Relaxed structures: CoAu2Cu3Sn6

In CoAu2Cu3Sn6, every Au atom was replaced by Ni, Pd or Ag. Each began in the structure of CoAu2Cu3Sn6, and the atoms and the lattice relaxed within its symmetry.

CoAu2Cu3Sn6 (P3m1), relaxed in PBEsol (VASP):
{"group": "P3m1", "cell": {"a": 4.128, "c": 15.578}, "sites": [["Au", "1a", 0, 0, 0.1605], ["Au", "1a", 0, 0, 0.5041], ["Co", "1a", 0, 0, 0.9924], ["Cu", "1a", 0, 0, 0.332], ["Cu", "1a", 0, 0, 0.6759], ["Cu", "1a", 0, 0, 0.8356], ["Sn", "1b", "1/3", "2/3", 0.0598], ["Sn", "1b", "1/3", "2/3", 0.4103], ["Sn", "1b", "1/3", "2/3", 0.7555], ["Sn", "1c", "2/3", "1/3", 0.2541], ["Sn", "1c", "2/3", "1/3", 0.5984], ["Sn", "1c", "2/3", "1/3", 0.9214]]}

CoNi2Cu3Sn6 (P3m1), relaxed in PBEsol (VASP):
{"group": "P3m1", "cell": {"a": 3.985, "c": 15.186}, "sites": [["Co", "1a", 0, 0, 0.0029], ["Cu", "1a", 0, 0, 0.3314], ["Cu", "1a", 0, 0, 0.6656], ["Cu", "1a", 0, 0, 0.8367], ["Ni", "1a", 0, 0, 0.1654], ["Ni", "1a", 0, 0, 0.4978], ["Sn", "1b", "1/3", "2/3", 0.0823], ["Sn", "1b", "1/3", "2/3", 0.421], ["Sn", "1b", "1/3", "2/3", 0.7505], ["Sn", "1c", "2/3", "1/3", 0.2422], ["Sn", "1c", "2/3", "1/3", 0.5772], ["Sn", "1c", "2/3", "1/3", 0.9269]]}

CoPd2Cu3Sn6 (P3m1), relaxed in PBEsol (VASP):
{"group": "P3m1", "cell": {"a": 4.037, "c": 15.659}, "sites": [["Co", "1a", 0, 0, 0.9949], ["Cu", "1a", 0, 0, 0.3314], ["Cu", "1a", 0, 0, 0.6736], ["Cu", "1a", 0, 0, 0.8362], ["Pd", "1a", 0, 0, 0.1626], ["Pd", "1a", 0, 0, 0.5015], ["Sn", "1b", "1/3", "2/3", 0.0691], ["Sn", "1b", "1/3", "2/3", 0.4145], ["Sn", "1b", "1/3", "2/3", 0.7535], ["Sn", "1c", "2/3", "1/3", 0.2489], ["Sn", "1c", "2/3", "1/3", 0.5903], ["Sn", "1c", "2/3", "1/3", 0.9235]]}

CoAg2Cu3Sn6 (P3m1), relaxed in PBEsol (VASP):
{"group": "P3m1", "cell": {"a": 4.11, "c": 15.759}, "sites": [["Ag", "1a", 0, 0, 0.1599], ["Ag", "1a", 0, 0, 0.5048], ["Co", "1a", 0, 0, 0.9914], ["Cu", "1a", 0, 0, 0.3326], ["Cu", "1a", 0, 0, 0.6763], ["Cu", "1a", 0, 0, 0.8357], ["Sn", "1b", "1/3", "2/3", 0.057], ["Sn", "1b", "1/3", "2/3", 0.4074], ["Sn", "1b", "1/3", "2/3", 0.7551], ["Sn", "1c", "2/3", "1/3", 0.2568], ["Sn", "1c", "2/3", "1/3", 0.6018], ["Sn", "1c", "2/3", "1/3", 0.9213]]}

CoNi2Cu3Sn6 (P3m1), held on the lattice of CoAu2Cu3Sn6, relaxed in r2SCAN (VASP):
{"group": "P3m1", "cell": {"a": 4.151, "c": 15.689}, "sites": [["Co", "1a", 0, 0, 0.0041], ["Cu", "1a", 0, 0, 0.3304], ["Cu", "1a", 0, 0, 0.6651], ["Cu", "1a", 0, 0, 0.8385], ["Ni", "1a", 0, 0, 0.1648], ["Ni", "1a", 0, 0, 0.4966], ["Sn", "1b", "1/3", "2/3", 0.0815], ["Sn", "1b", "1/3", "2/3", 0.4239], ["Sn", "1b", "1/3", "2/3", 0.7505], ["Sn", "1c", "2/3", "1/3", 0.2383], ["Sn", "1c", "2/3", "1/3", 0.5749], ["Sn", "1c", "2/3", "1/3", 0.9315]]}

CoNi2Cu3Sn6 (P3m1), held on the lattice of CoAu2Cu3Sn6, relaxed in PBEsol (VASP):
{"group": "P3m1", "cell": {"a": 4.128, "c": 15.578}, "sites": [["Co", "1a", 0, 0, 0.0042], ["Cu", "1a", 0, 0, 0.3306], ["Cu", "1a", 0, 0, 0.665], ["Cu", "1a", 0, 0, 0.8385], ["Ni", "1a", 0, 0, 0.165], ["Ni", "1a", 0, 0, 0.4966], ["Sn", "1b", "1/3", "2/3", 0.0816], ["Sn", "1b", "1/3", "2/3", 0.4226], ["Sn", "1b", "1/3", "2/3", 0.7507], ["Sn", "1c", "2/3", "1/3", 0.2394], ["Sn", "1c", "2/3", "1/3", 0.5752], ["Sn", "1c", "2/3", "1/3", 0.9306]]}
